Relaxed structures: AlBN2

The amount of Cd in AlBN2 was varied, by putting it in place of one Al atom in cells of 32 and 16 atoms. In each cell the atoms and the lattice relaxed.

Cd substituting for Al in AlBN2 (Cm), 12.5% Cd, spin-polarized, relaxed in PBE (VASP):
32
Lattice="4.9538 0 4.5471 0.9548 5.3966 -4.8205 -0.9548 5.3966 4.8205" pbc="T T T"
Al 0.791 4.049 -2.271
Al 0.791 6.744 -2.271
N 2.6 4.018 -1.61
N 2.6 6.775 -1.61
B 2.776 4.048 -0.129
B 2.776 6.745 -0.129
N 2.88 2.672 0.494
N 2.854 5.397 0.536
N 2.88 8.121 0.494
N -0.071 4.039 0.643
N -0.071 6.754 0.643
N -0.081 1.358 0.692
N -0.081 9.435 0.692
Al 2.903 2.607 2.359
Al 2.913 5.397 2.393
Al 2.903 8.186 2.359
Al 0.06 4.001 2.516
Al 0.06 6.793 2.516
N 4.746 2.642 3.003
N 4.72 5.397 3.021
N 4.746 8.151 3.003
N 1.901 3.981 3.069
N 1.901 6.812 3.069
N -0.636 5.397 3.416
B 4.836 2.675 4.527
B 4.816 5.397 4.529
B 4.836 8.118 4.527
B 1.937 4.038 4.572
B 1.937 6.755 4.572
B -0.888 5.397 4.85
N 1.986 5.397 5.135
Cd 2.274 5.397 7.234

Cd substituting for Al in AlBN2 (Cm), 25% Cd, relaxed in PBE (VASP):
16
Lattice="0 5.3587 0 0.984 2.6794 -4.8847 -6.1141 0 0.2714" pbc="T T T"
B -5.122 5.359 -4.578
N -2.138 2.679 -4.203
N -2.19 5.359 -4.167
N -5.232 4.007 -3.915
N -5.232 6.711 -3.915
Al -2.121 5.359 -2.283
Cd -1.802 2.679 -2.123
Al -5.181 1.31 -2.049
Al -5.181 4.049 -2.049
N -0.265 5.359 -1.565
N -3.359 1.222 -1.438
N 0.232 2.679 -1.4
N -3.359 4.137 -1.438
B -0.151 5.359 -0.008
B -3.222 1.316 0.055
B -3.222 4.043 0.055
